Relaxed structures: HfSTe

In a sheet of HfSTe, every Hf atom was replaced by Ti, Mo or Sn. Each began in the structure of HfSTe, and the atoms and the in-plane lattice relaxed within its symmetry.

A sheet of HfSTe, relaxed in r2SCAN:
3
Lattice="3.823 0 0 -1.9115 3.3108 0 0 0 16.2365" pbc="T T F"
Te 0 0 6.546
Hf 1.912 1.104 8.413
S 0 2.207 9.688

A sheet of TiSTe, relaxed in r2SCAN:
3
Lattice="3.611 0 0 -1.8055 3.1272 0 0 0 16.092" pbc="T T F"
Te 0 0 6.499
Ti 1.806 1.042 8.366
S 0 2.085 9.563

A sheet of MoSTe, unstable to distortion according to a learned potential, relaxed in r2SCAN:
3
Lattice="3.3416 0 0 -1.6708 2.8939 0 0 0 16.1465" pbc="T T F"
Te 0 0 6.37
Mo 1.671 0.965 8.352
S 0 1.929 9.792

A sheet of SnSTe, relaxed in r2SCAN:
3
Lattice="3.8973 0 0 -1.9487 3.3752 0 0 0 16.195" pbc="T T F"
Te 0 0 6.517
Sn 1.949 1.125 8.336
S 0 2.25 9.738

A sheet of TiSTe, held on the lattice of HfSTe, relaxed in r2SCAN:
3
Lattice="3.823 0 0 -1.9115 3.3108 0 0 0 16.2365" pbc="T T F"
Te 0 0 6.657
Ti 1.912 1.104 8.456
S 0 2.207 9.534
